Relaxed structures: RuPdGaAl

One point defect at a time was put into RuPdGaAl: Ru-on-Al antisite; Pd vacancy; Ru-on-Pd antisite. The perfect cell has 32 atoms. Its lattice was held, and the atoms relaxed.

RuPdGaAl (Pmmm), relaxed in PBEsol:
{"group": "Pmmm", "cell": {"a": 3.069, "b": 4.191, "c": 4.216}, "sites": [["Al", "1d", 0.5, 0, 0.5], ["Ga", "1f", 0.5, 0.5, 0], ["Pd", "1g", 0, 0.5, 0.5], ["Ru", "1a", 0, 0, 0]]}

RuPdGaAl (Pmmm), relaxed in r2SCAN+rVV10:
{"group": "Pmmm", "cell": {"a": 3.07, "b": 4.192, "c": 4.215}, "sites": [["Al", "1d", 0.5, 0, 0.5], ["Ga", "1f", 0.5, 0.5, 0], ["Pd", "1g", 0, 0.5, 0.5], ["Ru", "1a", 0, 0, 0]]}

A neutral Ru-on-Al antisite in RuPdGaAl (Pmmm), 32-atom cell, relaxed in r2SCAN:
{"group": "Immm", "cell": {"a": 8.408, "b": 8.454, "c": 12.312}, "sites": [["Al", "2a", 0, 0, 0], ["Al", "2b", 0, 0.5, 0.5], ["Al", "2c", 0, 0, 0.5], ["Al", "4i", 0, 0, 0.2501], ["Al", "4j", 0, 0.5, 0.2472], ["Ga", "8k", 0.25, 0.25, 0.25], ["Ga", "8n", 0.2482, 0.2579, 0], ["Pd", "8m", 0.2438, 0, 0.3701], ["Pd", "8m", 0.2497, 0, 0.1236], ["Ru", "2d", 0, 0.5, 0], ["Ru", "8l", 0, 0.2475, 0.125], ["Ru", "8l", 0, 0.2532, 0.3748]]}

A neutral Ru-on-Al antisite in RuPdGaAl (Pmmm), 32-atom cell, relaxed in PBEsol:
{"group": "Immm", "cell": {"a": 8.382, "b": 8.433, "c": 12.276}, "sites": [["Al", "2a", 0, 0, 0], ["Al", "2b", 0, 0.5, 0.5], ["Al", "2c", 0, 0, 0.5], ["Al", "4i", 0, 0, 0.2502], ["Al", "4j", 0, 0.5, 0.247], ["Ga", "8k", 0.25, 0.25, 0.25], ["Ga", "8n", 0.2481, 0.258, 0], ["Pd", "8m", 0.244, 0, 0.3702], ["Pd", "8m", 0.2496, 0, 0.1236], ["Ru", "2d", 0, 0.5, 0], ["Ru", "8l", 0, 0.2476, 0.1249], ["Ru", "8l", 0, 0.2532, 0.3748]]}

A neutral Ru-on-Al antisite in RuPdGaAl (Pmmm), 32-atom cell, relaxed in r2SCAN+rVV10:
{"group": "Immm", "cell": {"a": 8.384, "b": 8.43, "c": 12.279}, "sites": [["Al", "2a", 0, 0, 0], ["Al", "2b", 0, 0.5, 0.5], ["Al", "2c", 0, 0, 0.5], ["Al", "4i", 0, 0, 0.2501], ["Al", "4j", 0, 0.5, 0.2473], ["Ga", "8k", 0.25, 0.25, 0.25], ["Ga", "8n", 0.2482, 0.2577, 0], ["Pd", "8m", 0.2439, 0, 0.3702], ["Pd", "8m", 0.2497, 0, 0.1236], ["Ru", "2d", 0, 0.5, 0], ["Ru", "8l", 0, 0.2475, 0.125], ["Ru", "8l", 0, 0.2531, 0.3749]]}

A neutral Pd vacancy in RuPdGaAl (Pmmm), 32-atom cell, relaxed in r2SCAN:
{"group": "Immm", "cell": {"a": 8.408, "b": 8.454, "c": 12.312}, "sites": [["Al", "8m", 0.2418, 0, 0.3806], ["Al", "8m", 0.2483, 0.5, 0.3737], ["Ga", "8l", 0, 0.2387, 0.3821], ["Ga", "8l", 0, 0.2509, 0.1264], ["Pd", "2a", 0, 0, 0], ["Pd", "2b", 0, 0.5, 0.5], ["Pd", "2d", 0, 0.5, 0], ["Pd", "4i", 0, 0, 0.2488], ["Pd", "4j", 0, 0.5, 0.2504], ["Ru", "8k", 0.25, 0.25, 0.25], ["Ru", "8n", 0.2469, 0.2478, 0]]}

A neutral Pd vacancy in RuPdGaAl (Pmmm), 32-atom cell, relaxed in PBEsol:
{"group": "Immm", "cell": {"a": 8.382, "b": 8.433, "c": 12.276}, "sites": [["Al", "8m", 0.2412, 0, 0.3807], ["Al", "8m", 0.2481, 0.5, 0.3737], ["Ga", "8l", 0, 0.2388, 0.3818], ["Ga", "8l", 0, 0.2511, 0.1263], ["Pd", "2a", 0, 0, 0], ["Pd", "2b", 0, 0.5, 0.5], ["Pd", "2d", 0, 0.5, 0], ["Pd", "4i", 0, 0, 0.2482], ["Pd", "4j", 0, 0.5, 0.2501], ["Ru", "8k", 0.25, 0.25, 0.25], ["Ru", "8n", 0.2469, 0.2476, 0]]}

A neutral Pd vacancy in RuPdGaAl (Pmmm), 32-atom cell, relaxed in r2SCAN+rVV10:
{"group": "Immm", "cell": {"a": 8.384, "b": 8.43, "c": 12.279}, "sites": [["Al", "8m", 0.2414, 0, 0.3807], ["Al", "8m", 0.2483, 0.5, 0.3737], ["Ga", "8l", 0, 0.2386, 0.382], ["Ga", "8l", 0, 0.251, 0.1264], ["Pd", "2a", 0, 0, 0], ["Pd", "2b", 0, 0.5, 0.5], ["Pd", "2d", 0, 0.5, 0], ["Pd", "4i", 0, 0, 0.2485], ["Pd", "4j", 0, 0.5, 0.2503], ["Ru", "8k", 0.25, 0.25, 0.25], ["Ru", "8n", 0.2469, 0.2477, 0]]}

A neutral Ru-on-Pd antisite in RuPdGaAl (Pmmm), 32-atom cell, relaxed in r2SCAN:
{"group": "Immm", "cell": {"a": 8.408, "b": 8.454, "c": 12.312}, "sites": [["Al", "8m", 0.2453, 0, 0.3786], ["Al", "8m", 0.2494, 0, 0.1258], ["Ga", "8l", 0, 0.2455, 0.3783], ["Ga", "8l", 0, 0.2495, 0.1261], ["Pd", "2a", 0, 0, 0], ["Pd", "2b", 0, 0.5, 0.5], ["Pd", "2d", 0, 0.5, 0], ["Pd", "4i", 0, 0, 0.2514], ["Pd", "4j", 0, 0.5, 0.2505], ["Ru", "2c", 0, 0, 0.5], ["Ru", "8k", 0.25, 0.25, 0.25], ["Ru", "8n", 0.2461, 0.2464, 0]]}

A neutral Ru-on-Pd antisite in RuPdGaAl (Pmmm), 32-atom cell, relaxed in PBEsol:
{"group": "Immm", "cell": {"a": 8.382, "b": 8.433, "c": 12.276}, "sites": [["Al", "8m", 0.2457, 0, 0.3784], ["Al", "8m", 0.2494, 0, 0.1258], ["Ga", "8l", 0, 0.2459, 0.3782], ["Ga", "8l", 0, 0.2496, 0.126], ["Pd", "2a", 0, 0, 0], ["Pd", "2b", 0, 0.5, 0.5], ["Pd", "2d", 0, 0.5, 0], ["Pd", "4i", 0, 0, 0.2514], ["Pd", "4j", 0, 0.5, 0.2505], ["Ru", "2c", 0, 0, 0.5], ["Ru", "8k", 0.25, 0.25, 0.25], ["Ru", "8n", 0.2462, 0.2464, 0]]}

A neutral Ru-on-Pd antisite in RuPdGaAl (Pmmm), 32-atom cell, relaxed in r2SCAN+rVV10:
{"group": "Immm", "cell": {"a": 8.384, "b": 8.43, "c": 12.279}, "sites": [["Al", "8m", 0.2454, 0, 0.3785], ["Al", "8m", 0.2494, 0, 0.1258], ["Ga", "8l", 0, 0.2457, 0.3782], ["Ga", "8l", 0, 0.2495, 0.126], ["Pd", "2a", 0, 0, 0], ["Pd", "2b", 0, 0.5, 0.5], ["Pd", "2d", 0, 0.5, 0], ["Pd", "4i", 0, 0, 0.2513], ["Pd", "4j", 0, 0.5, 0.2505], ["Ru", "2c", 0, 0, 0.5], ["Ru", "8k", 0.25, 0.25, 0.25], ["Ru", "8n", 0.2461, 0.2464, 0]]}
